Relaxed structures from a DFT study of Sn on Cu's site in Cu2O (Pn-3m)

They can include metastable forms and reference structures, such as a clean host or a free molecule. Learned potentials proposed many of the starting structures, and made any amorphous part.

A periodic cell (Cu79O40Sn, charge -1), relaxed in r2SCAN:
120
Lattice="4.2466 8.4931 8.4931 8.4931 -4.2466 8.4931 4.2466 8.4931 -8.4931" pbc="T T T"
Cu 6.395 10.625 -4.293
Cu 6.39 6.295 -4.233
Cu 4.223 8.33 -4.24
O 5.272 9.535 -3.315
O 5.312 5.257 -3.175
Cu 8.43 6.411 -2.165
Cu 6.324 8.516 -2.207
Cu 8.462 10.697 -2.168
Cu 6.394 4.231 -2.106
Cu 4.232 6.327 -2.137
O 3.322 3.281 -1.273
O 7.376 7.48 -1.11
O 7.473 11.771 -1.057
Cu 4.312 4.295 -0.099
Cu 4.242 8.464 -0.059
Cu 8.495 8.481 -0.061
Cu 6.402 10.648 -0.073
Cu 2.399 2.348 -0.004
Cu 8.54 4.217 0.047
Cu 10.631 6.335 -0.032
Cu 6.355 6.401 -0.032
Cu 8.529 12.756 0.093
O 5.334 9.549 0.939
O 5.273 1.025 0.983
O 5.311 5.335 1.037
O 9.603 9.467 1.014
O 9.697 5.201 1.093
O 1.452 1.411 1.231
O 9.547 13.769 1.226
Cu 8.558 15.457 1.643
Cu 6.406 8.492 1.999
Cu 8.553 10.57 2.041
Cu 4.289 2.133 2.088
Cu 8.447 2.105 2.14
Cu 2.166 4.239 2.105
Cu 6.373 4.277 2.091
Cu 8.589 6.296 2.065
Cu 4.223 6.354 2.111
Cu 10.61 8.382 2.092
Cu 2.277 0.089 2.2
Cu 10.725 4.085 2.192
Cu 12.912 6.486 2.226
Cu 10.615 12.662 2.189
O 7.47 7.397 3.026
O 7.524 11.682 3.075
O 3.196 -1.163 3.177
O 3.257 3.211 3.185
O 7.414 3.216 3.166
O 11.599 7.305 3.199
O 11.708 11.558 3.179
O 11.702 2.909 3.286
Cu 6.407 10.616 4.05
Cu 8.388 -0.077 4.181
Cu 4.216 -0.015 4.188
Cu 6.312 2.162 4.188
Cu 4.304 4.29 4.224
Cu 6.408 6.416 4.152
Cu 8.489 8.415 4.161
Cu 12.661 8.391 4.238
Cu 10.635 10.489 4.217
Cu 8.531 12.671 4.244
Cu 12.702 12.696 4.222
Cu 10.565 1.946 4.311
Cu 8.49 4.221 4.26
Cu 10.567 6.231 4.268
O 5.338 9.611 5.121
O 5.214 1.122 5.228
O 13.708 13.858 5.234
O 9.367 0.973 5.312
O 5.36 5.389 5.252
O 9.561 9.419 5.257
O 13.719 9.479 5.264
O 9.493 5.259 5.392
Cu 4.096 6.298 6.213
Cu 8.553 10.581 6.248
Cu 14.642 12.616 6.192
Cu 10.556 -0.037 6.275
Cu 6.262 0.059 6.3
Cu 12.733 6.318 6.293
Cu 10.613 8.385 6.346
Cu 6.319 8.524 6.278
Cu 14.831 8.483 6.345
Cu 8.495 -2.244 6.436
Cu 8.378 2.112 6.351
Cu 10.572 4.174 6.406
Cu 6.346 4.306 6.353
Cu 8.403 6.354 6.393
Cu 12.695 10.567 6.354
O 15.628 11.473 7.201
O 7.313 -1.021 7.326
O 11.658 3.116 7.441
O 7.368 3.218 7.409
O 11.69 7.346 7.404
O 7.309 7.426 7.404
O 11.71 11.681 7.453
Sn 8.545 -4.09 8.359
Cu 8.41 0.003 8.383
Cu 8.453 8.461 8.408
Cu 14.691 10.47 8.405
Cu 6.359 2.098 8.456
Cu 10.59 2.055 8.486
Cu 8.458 4.223 8.478
Cu 10.614 6.294 8.456
Cu 12.698 8.436 8.487
Cu 10.615 10.591 8.465
Cu 6.269 6.396 8.567
O 9.529 0.954 9.499
O 9.561 5.241 9.527
O 13.712 9.485 9.601
Cu 12.752 6.324 10.523
Cu 10.573 8.445 10.533
Cu 8.508 2.028 10.581
Cu 10.602 4.175 10.597
Cu 8.49 6.289 10.585
Cu 14.821 8.429 10.6
O 11.637 7.357 11.561
O 11.648 3.134 11.687
Cu 12.751 4.272 12.622
Cu 10.559 2.052 12.71
Cu 10.568 6.359 12.663

A periodic cell (Cu35O18Sn, charge +1), relaxed in HSE06:
54
Lattice="0 -4.2466 -8.4931 -8.4931 0 4.2466 -4.2466 8.4931 0" pbc="T T T"
O -3.188 1.112 -7.495
Cu -4.196 -2.124 -6.404
Cu -2.171 0.043 -6.402
Cu -4.219 2.15 -6.393
Cu -6.315 4.259 -6.36
O -5.263 -1.042 -5.391
O -1.168 -1.024 -5.307
O -9.526 3.246 -5.293
O -5.241 3.217 -5.314
Cu -8.474 0.033 -4.252
Cu -4.262 0.059 -4.319
Cu -10.587 2.166 -4.265
Cu -6.322 2.159 -4.269
Sn -8.446 -4.228 -4.242
Cu -2.165 -2.125 -4.234
Cu -2.133 2.106 -4.239
Cu -4.177 4.242 -4.221
Cu -8.434 4.26 -4.227
Cu -6.201 -1.977 -4.131
O -7.391 1.095 -3.228
O -3.257 1.111 -3.204
O -7.414 5.302 -3.13
O -7.188 -2.947 -2.937
Cu -2.276 -0.097 -2.241
Cu -4.341 6.24 -2.236
Cu -4.244 -2.104 -2.096
Cu -6.361 0.05 -2.122
Cu -8.448 2.099 -2.131
Cu -4.29 2.138 -2.105
Cu -6.358 4.221 -2.088
Cu -8.39 -1.96 -1.981
Cu -10.446 4.357 -1.964
O -5.5 7.252 -1.249
O -5.308 -1.012 -1.054
O -9.502 3.101 -1.029
O -5.328 3.159 -1.003
Cu -6.512 6.259 -0.096
Cu -8.559 0.004 -0.01
Cu -4.252 0.023 0.02
Cu -6.397 2.089 0.033
Cu -2.086 2.11 0.016
Cu -4.234 4.236 -0.008
Cu -10.573 6.398 0.02
Cu -8.488 4.172 0.059
O -7.469 1.014 1.074
O -3.135 1.039 1.063
O -11.587 5.289 1.072
O -7.489 5.293 1.11
Cu -6.362 0.004 2.121
Cu -8.483 2.106 2.136
Cu -10.563 4.222 2.147
Cu -6.378 4.25 2.108
Cu -8.507 6.393 2.152
O -9.513 3.164 3.218

A periodic cell (Cu35O18Sn, net moment 1 μB), relaxed in HSE06:
54
Lattice="0 -4.2466 -8.4931 -8.4931 0 4.2466 -4.2466 8.4931 0" pbc="T T T"
Sn -4.247 4.244 -8.481
O -3.166 1.035 -7.428
Cu -4.19 -2.147 -6.396
Cu -6.378 -0.009 -6.359
Cu -2.146 -0.032 -6.367
Cu -4.223 2.192 -6.418
Cu -6.327 4.223 -6.34
O -5.235 -1.039 -5.388
O -1.144 -1.09 -5.269
O -9.604 3.236 -5.3
O -5.278 3.191 -5.254
Cu -8.518 0.014 -4.254
Cu -4.247 0.053 -4.3
Cu -2.18 -2.177 -4.222
Cu -6.204 -1.981 -4.164
Cu -10.647 2.148 -4.244
Cu -6.36 2.136 -4.232
Cu -2.129 2.115 -4.237
Cu -8.503 4.234 -4.235
Cu -4.199 4.249 -4.22
O -7.431 1.058 -3.217
O -3.25 1.123 -3.2
O -7.454 5.25 -3.143
O -7.158 -2.935 -2.945
Cu -2.295 -0.097 -2.235
Cu -4.365 6.246 -2.225
Cu -6.366 0.037 -2.128
Cu -8.472 2.083 -2.126
Cu -4.277 2.15 -2.1
Cu -6.384 4.197 -2.09
Cu -8.5 6.364 -2.107
Cu -8.393 -2.007 -1.99
Cu -10.458 4.332 -1.985
O -5.593 7.179 -1.266
O -5.299 -1.015 -1.071
O -9.503 3.108 -1.026
O -5.317 3.173 -1.006
Cu -6.547 6.217 -0.053
Cu -8.556 -0.014 -0.001
Cu -4.245 0.004 0.015
Cu -6.388 2.095 0.009
Cu -2.098 2.09 0.019
Cu -4.231 4.22 0.029
Cu -10.577 6.413 0.006
Cu -8.506 4.177 0.076
O -7.472 1.042 1.03
O -3.141 1.003 1.077
O -11.617 5.327 1.05
O -7.519 5.27 1.165
Cu -6.42 0.015 2.116
Cu -10.609 4.27 2.142
Cu -8.527 2.048 2.188
Cu -8.559 6.383 2.173
O -9.584 3.203 3.199

A periodic cell (Cu35O18Sn, charge -1), relaxed in HSE06:
54
Lattice="0 -4.2466 -8.4931 -8.4931 0 4.2466 -4.2466 8.4931 0" pbc="T T T"
Sn -0.005 -4.234 -8.478
O -3.11 0.962 -7.249
Cu -4.186 2.549 -6.692
Cu -4.096 -2.155 -6.418
Cu -6.38 0.004 -6.363
Cu -6.273 4.099 -6.26
Cu -2.067 -0.111 -6.232
O -5.188 -1.032 -5.462
O -9.801 3.226 -5.338
O -1.046 -1.153 -5.127
O -5.345 2.963 -5.12
Cu -8.62 -0.027 -4.308
Cu -4.217 0.018 -4.31
Cu -8.639 4.186 -4.291
Cu -4.277 4.171 -4.256
Cu -2.191 -2.252 -4.202
Cu -6.178 -1.951 -4.239
Cu -10.725 2.113 -4.172
Cu -2.131 2.113 -4.229
Cu -6.468 1.962 -4.123
O -3.216 1.074 -3.196
O -7.562 5.186 -3.198
O -7.565 0.899 -3.124
O -7.118 -2.874 -2.987
Cu -4.381 6.249 -2.265
Cu -2.259 -0.132 -2.213
Cu -6.341 0.01 -2.077
Cu -8.543 2.05 -2.091
Cu -4.211 2.173 -2.125
Cu -6.407 4.219 -2.144
Cu -8.491 6.365 -2.112
Cu -8.35 -2.011 -1.969
Cu -10.477 4.357 -2.002
O -5.598 7.111 -1.231
O -5.196 3.32 -1.093
O -5.174 -0.947 -1.028
O -9.532 3.147 -1.013
Cu -6.296 2.261 -0.091
Cu -8.48 0.058 0.027
Cu -2.037 2.129 -0.044
Cu -6.562 6.194 0.009
Cu -10.548 6.488 -0.03
Cu -4.109 0.055 0.074
Cu -8.535 4.221 0.088
Cu -4.143 4.258 0.083
O -7.421 1.263 0.909
O -11.701 5.386 0.88
O -2.954 1.013 1.129
O -7.57 5.289 1.228
Cu -6.489 0.13 2.046
Cu -10.692 4.347 1.996
Cu -8.665 6.399 2.196
Cu -8.568 1.695 2.481
O -9.658 3.276 3.023

A periodic cell (Cu35O18Sn, charge +1), relaxed in DD-RSH-CAM:
54
Lattice="0 -4.2466 -8.4931 -8.4931 0 4.2466 -4.2466 8.4931 0" pbc="T T T"
O -3.187 1.114 -7.49
Cu -4.197 -2.123 -6.403
Cu -2.166 0.042 -6.4
Cu -4.22 2.15 -6.394
Cu -6.319 4.258 -6.36
O -5.263 -1.041 -5.387
O -1.159 -1.024 -5.305
O -9.531 3.242 -5.295
O -5.244 3.214 -5.32
Cu -8.471 0.027 -4.253
Cu -4.26 0.057 -4.315
Cu -10.587 2.163 -4.264
Cu -6.324 2.157 -4.269
Sn -8.45 -4.229 -4.241
Cu -2.161 -2.123 -4.233
Cu -2.132 2.107 -4.238
Cu -4.179 4.241 -4.227
Cu -8.442 4.26 -4.226
Cu -6.21 -1.985 -4.138
O -7.393 1.092 -3.225
O -3.254 1.11 -3.203
O -7.416 5.303 -3.135
O -7.207 -2.968 -2.959
Cu -2.268 -0.09 -2.233
Cu -4.334 6.25 -2.228
Cu -4.244 -2.105 -2.097
Cu -6.358 0.047 -2.122
Cu -8.449 2.1 -2.13
Cu -4.287 2.138 -2.105
Cu -6.361 4.223 -2.09
Cu -8.396 -1.971 -1.989
Cu -10.455 4.349 -1.974
O -5.483 7.27 -1.231
O -5.306 -1.013 -1.052
O -9.504 3.103 -1.029
O -5.325 3.162 -1.007
Cu -6.504 6.265 -0.09
Cu -8.556 0.007 -0.004
Cu -4.246 0.022 0.018
Cu -6.394 2.091 0.032
Cu -2.089 2.113 0.016
Cu -4.238 4.241 -0.005
Cu -10.576 6.396 0.018
Cu -8.489 4.176 0.056
O -7.465 1.019 1.08
O -3.133 1.042 1.064
O -11.593 5.29 1.07
O -7.487 5.293 1.108
Cu -6.361 0.005 2.123
Cu -8.483 2.108 2.137
Cu -10.565 4.224 2.146
Cu -6.376 4.25 2.108
Cu -8.505 6.391 2.151
O -9.515 3.161 3.216

A periodic cell (Cu35O18Sn, net moment 1 μB), relaxed in DD-RSH-CAM:
54
Lattice="0 -4.2466 -8.4931 -8.4931 0 4.2466 -4.2466 8.4931 0" pbc="T T T"
Sn -4.257 4.238 -8.476
O -3.169 1.011 -7.419
Cu -4.208 -2.147 -6.376
Cu -2.132 -0.036 -6.355
Cu -4.22 2.15 -6.404
Cu -6.284 4.234 -6.403
O -5.24 -1.034 -5.371
O -1.128 -1.079 -5.251
O -9.611 3.208 -5.298
O -5.288 3.18 -5.292
Cu -4.234 0.054 -4.298
Cu -8.503 4.225 -4.251
Cu -2.174 -2.18 -4.23
Cu -6.213 -1.988 -4.161
Cu -8.526 0.025 -4.239
Cu -6.371 2.14 -4.242
Cu -2.122 2.106 -4.238
Cu -10.703 2.173 -4.234
Cu -4.211 4.241 -4.245
O -7.427 1.062 -3.205
O -3.249 1.128 -3.194
O -7.46 5.251 -3.163
O -7.164 -2.935 -2.934
Cu -2.288 -0.09 -2.229
Cu -4.348 6.242 -2.245
Cu -6.363 0.035 -2.115
Cu -8.478 2.086 -2.124
Cu -4.277 2.149 -2.099
Cu -6.392 4.201 -2.107
Cu -8.499 6.359 -2.112
Cu -8.401 -2.006 -1.989
Cu -10.462 4.321 -1.99
O -5.581 7.163 -1.29
O -5.287 -1.019 -1.067
O -9.497 3.11 -1.021
O -5.328 3.174 -1.022
Cu -6.535 6.222 -0.059
Cu -8.543 -0.003 0.024
Cu -4.257 0.012 0.027
Cu -6.385 2.107 0.02
Cu -2.108 2.109 0.016
Cu -4.243 4.215 0.022
Cu -10.579 6.419 0.007
Cu -8.49 4.172 0.079
O -11.619 5.31 1.029
O -3.158 1.018 1.089
O -7.464 1.063 1.06
O -7.508 5.277 1.16
Cu -6.432 0.005 2.137
Cu -6.373 4.233 2.128
Cu -10.61 4.279 2.14
Cu -8.517 2.054 2.216
Cu -8.549 6.382 2.167
O -9.573 3.217 3.188

A periodic cell (Cu35O18Sn, charge -1), relaxed in DD-RSH-CAM:
54
Lattice="0 -4.2466 -8.4931 -8.4931 0 4.2466 -4.2466 8.4931 0" pbc="T T T"
O -3.098 0.95 -7.292
Cu -4.201 2.5 -6.664
Cu -4.123 -2.149 -6.412
Cu -6.378 0.004 -6.362
Cu -2.072 -0.111 -6.253
Cu -6.309 4.124 -6.258
O -5.204 -1.03 -5.44
O -9.764 3.22 -5.332
O -1.057 -1.142 -5.14
O -5.375 3.012 -5.113
Cu -8.609 -0.016 -4.29
Cu -4.224 0.054 -4.334
Cu -8.627 4.197 -4.281
Sn -8.501 -4.225 -4.242
Cu -2.194 -2.235 -4.206
Cu -6.194 -1.958 -4.227
Cu -10.695 2.098 -4.191
Cu -2.129 2.113 -4.229
Cu -4.283 4.185 -4.242
Cu -6.47 1.989 -4.116
O -3.218 1.078 -3.202
O -7.557 5.204 -3.198
O -7.547 0.911 -3.12
O -7.137 -2.89 -2.98
Cu -4.372 6.254 -2.266
Cu -2.261 -0.124 -2.215
Cu -6.338 0.004 -2.074
Cu -8.538 2.051 -2.084
Cu -4.216 2.174 -2.131
Cu -6.411 4.226 -2.147
Cu -8.492 6.365 -2.112
Cu -8.361 -2.017 -1.965
Cu -10.476 4.351 -2.001
O -5.583 7.127 -1.238
O -5.214 3.309 -1.096
O -5.182 -0.966 -1.027
O -9.531 3.146 -1.008
Cu -6.293 2.235 -0.097
Cu -8.474 0.044 0.014
Cu -2.068 2.143 -0.026
Cu -6.546 6.201 -0.002
Cu -10.547 6.47 -0.025
Cu -4.122 0.043 0.064
Cu -8.526 4.184 0.113
Cu -4.153 4.246 0.066
O -7.39 1.213 0.902
O -11.691 5.374 0.897
O -2.992 1.017 1.121
O -7.552 5.284 1.208
Cu -6.451 0.104 2.043
Cu -10.685 4.346 2.019
Cu -8.636 6.392 2.191
Cu -8.553 1.744 2.447
O -9.667 3.287 3.066

A periodic cell (Cu35O18Sn, atomic moments summing to 0.8 μB), relaxed in r2SCAN:
54
Lattice="0 -4.2466 -8.4931 -8.4931 0 4.2466 -4.2466 8.4931 0" pbc="T T T"
Sn -4.254 4.246 -8.48
O -3.173 1.008 -7.428
Cu -4.196 -2.151 -6.382
Cu -6.364 -0.002 -6.362
Cu -2.145 -0.044 -6.358
Cu -4.22 2.142 -6.404
Cu -6.3 4.22 -6.378
O -5.237 -1.037 -5.377
O -9.602 3.211 -5.306
O -5.275 3.169 -5.28
O -1.129 -1.079 -5.25
Cu -4.236 0.057 -4.299
Cu -2.184 -2.17 -4.229
Cu -8.528 0.024 -4.231
Cu -6.37 2.138 -4.244
Cu -2.124 2.112 -4.24
Cu -10.698 2.17 -4.243
Cu -8.515 4.22 -4.244
Cu -4.204 4.231 -4.241
Cu -6.2 -1.973 -4.142
O -7.419 1.055 -3.21
O -3.249 1.133 -3.194
O -7.473 5.256 -3.164
O -7.154 -2.939 -2.933
Cu -4.376 6.23 -2.262
Cu -2.309 -0.109 -2.243
Cu -4.254 -2.121 -2.114
Cu -6.352 0.05 -2.112
Cu -8.463 2.071 -2.121
Cu -4.287 2.158 -2.098
Cu -6.405 4.198 -2.115
Cu -8.373 -1.995 -1.968
Cu -10.439 4.341 -1.97
O -5.587 7.173 -1.29
O -5.288 -1.012 -1.065
O -9.489 3.104 -1.022
O -5.341 3.182 -1.019
Cu -6.539 6.205 -0.085
Cu -8.542 0.001 0.015
Cu -4.256 0.015 0.03
Cu -6.398 2.115 0.027
Cu -2.104 2.088 0.017
Cu -4.241 4.207 0.02
Cu -10.571 6.419 0.008
Cu -8.487 4.174 0.076
O -11.618 5.313 1.024
O -3.153 1.013 1.082
O -7.475 1.063 1.061
O -7.498 5.275 1.154
Cu -6.428 0.005 2.13
Cu -10.6 4.287 2.137
Cu -8.528 2.067 2.213
Cu -8.552 6.37 2.163
O -9.589 3.221 3.212
